CsRb2GaF6 (P-1)

CsRb2GaF6 was built from Rb3GaF6 (P-1) by replacing 33.3% of the Rb by Cs in an ordered pattern.

PBEsol: plane-wave DFT (our DFT code), gave the structure
HSE06: hybrid DFT (our DFT code), at the PBEsol geometry
PET-MAD-S 1.6+D3(BJ): machine-learned potential, relaxed for itself

Computing times, on virtual CPUs of a shared Intel Xeon server
Method | k-points | One run
PBEsol (our DFT code) | 5×6×5 | 2.4 min on 1 CPU
MS0 (VASP) | 5×6×5 | not given
r2SCAN (our DFT code) | 5×6×5 | 2.2 min on 1 CPU
DD-r2SCANH (VASP) | 3×3×3 | not given
HSE06 (our DFT code) | 3×3×3 | 89 s on 1 CPU
HSE06+BSE (VASP) | 4×4×4 | not given
PET-MAD-S 1.6+D3(BJ) | n/a | under 1 s on 1 CPU
One run is the wall time to compute the 10-atom cell from scratch, at fixed geometry with those k-points, plus any analysis of its bands, orbitals and charges, which differs between methods. One run of DD-r2SCANH (VASP) leaves out the run for its permittivity. The time of a method with +BSE in its name includes its semilocal bands and screening, but not the run whose gap it borrows.

{"space_group": "P-1 (No. 2)", "abc_angstrom": [6.235, 6.37, 6.579], "angles": [62.75, 61.92, 60.92], "sites": [["F", "2i", 0.7485, 0.2143, 0.3883], ["F", "2i", 0.2371, 0.3542, 0.6456], ["F", "2i", 0.4159, 0.6603, 0.206], ["Ga", "1h", 0.5, 0.5, 0.5], ["Cs", "1a", 0, 0, 0], ["Rb", "2i", 0.2444, 0.2539, 0.2737]]}

At 0 K, PBEsol finds no imaginary vibration at the zone centre, though PET-MAD-S 1.6+D3(BJ) finds almost no stiffness against one strain. Its PBEsol energy of mixing from Rb3GaF6 and Cs3GaF6 in the P-1 structure is +17 meV/atom.

Property | Method and value
Band gap (eV) | PBEsol gives 5.76, HSE06 gives 7.97
Formation energy (eV/atom) | PBEsol gives −2.790, PET-MAD-S 1.6+D3(BJ) gives −3.071
Volume per atom (Å³) | PBEsol gives 19.24, PET-MAD-S 1.6+D3(BJ) gives 19.07
Mean static permittivity | PBEsol gives 7.2
Bulk modulus (GPa) | PBEsol gives 32
Harmonic-mean electron mass (m_e) | PBEsol gives 0.480

In PBEsol the gap is indirect; the valence edge is mainly F p. The hybrid DD-r2SCANH in the program VASP disagrees on the band gap, giving 11.47 eV. Excitons were added by the Bethe-Salpeter equation (HSE06+BSE, in VASP), on PBEsol bands moved rigidly to the gap of HSE06. In tests, such excitons' binding energies lay up to 35% above those of published calculations. The ions are held still. In a polar crystal their screening weakens the real binding, at times severalfold if it is well under 1 eV. The equation's k-mesh and limited bands can put its refractive index 5% off, or 10% near the absorption edge. HSE06's gap is often 1 to 3 eV too narrow in a wide-gap crystal, and about 1 eV in a thin film, which puts the excitons too low by as much, and an index up to 15% too high. In HSE06+BSE, the lowest direct exciton's binding energy is 1.89 eV, the lowest bright exciton's energy is 6.70 eV and the mean refractive index at 589 nm is 1.52. The binding energy counts from the smallest direct gap, and that exciton is dark or weak.